Relaxed structures: Mn2Co2SiGe

Films of Mn2Co2SiGe with (11-20) faces were cut to different thicknesses. Each has the bulk's composition, and bare surfaces. The in-plane lattice was held at the bulk's, and all atoms relaxed.

Mn2Co2SiGe (P-6m2), spin-polarized, relaxed in PBEsol:
{"group": "P-6m2", "cell": {"a": 3.969, "c": 4.966}, "sites": [["Co", "1c", "1/3", "2/3", 0], ["Co", "1f", "2/3", "1/3", 0.5], ["Ge", "1d", "1/3", "2/3", 0.5], ["Mn", "2g", 0, 0, 0.2455], ["Si", "1e", "2/3", "1/3", 0]]}

The (11-20) surface of Mn2Co2SiGe (P-6m2), 4.0 Å film, spin-polarized, relaxed in PBEsol:
12
Lattice="4.9658 0 0 0 6.8741 0 0 0 14.9853" pbc="T T F"
Ge 1.241 1.346 6.264
Co 3.724 1.053 6.39
Co 1.241 5.76 6.429
Si 3.724 5.538 6.475
Mn 0.002 3.463 6.778
Mn 2.481 3.463 6.778
Mn 0.002 0.026 8.207
Mn 2.481 0.026 8.207
Si 3.724 2.101 8.51
Co 1.241 2.323 8.556
Co 3.724 4.49 8.595
Ge 1.241 4.783 8.722

The (11-20) surface of Mn2Co2SiGe (P-6m2), 6.0 Å film, spin-polarized, relaxed in PBEsol:
18
Lattice="4.9658 0 0 0 6.8741 0 0 0 16.9706" pbc="T T F"
Ge 1.241 1.291 6.263
Co 3.724 1.049 6.543
Si 3.724 5.615 6.45
Co 1.241 5.83 6.498
Mn 2.495 3.448 6.587
Mn 4.954 3.448 6.587
Co 1.241 2.223 8.485
Si 3.724 2.24 8.485
Ge 1.241 4.609 8.485
Co 3.724 4.576 8.485
Mn 2.487 6.868 8.485
Mn 4.961 6.868 8.485
Co 3.724 1.049 10.427
Mn 2.495 3.448 10.384
Mn 4.954 3.448 10.384
Si 3.724 5.615 10.52
Co 1.241 5.83 10.473
Ge 1.241 1.291 10.708

The (11-20) surface of Mn2Co2SiGe (P-6m2), 7.9 Å film, spin-polarized, relaxed in PBEsol:
24
Lattice="4.9658 0 0 0 6.8741 0 0 0 18.9559" pbc="T T F"
Ge 1.241 1.313 6.263
Co 3.724 1.034 6.505
Si 3.724 5.587 6.483
Co 1.241 5.834 6.466
Mn 2.497 3.454 6.602
Mn 4.952 3.454 6.602
Si 3.724 2.276 8.435
Mn 2.491 6.867 8.421
Mn 4.957 6.867 8.421
Co 1.241 2.261 8.511
Ge 1.241 4.592 8.459
Co 3.724 4.579 8.591
Co 3.724 1.142 10.365
Co 1.241 5.698 10.445
Ge 1.241 1.155 10.497
Mn 2.491 3.43 10.535
Mn 4.957 3.43 10.535
Si 3.724 5.713 10.521
Mn 2.497 0.017 12.354
Mn 4.952 0.017 12.354
Si 3.724 2.15 12.473
Co 1.241 2.397 12.49
Co 3.724 4.471 12.451
Ge 1.241 4.75 12.693
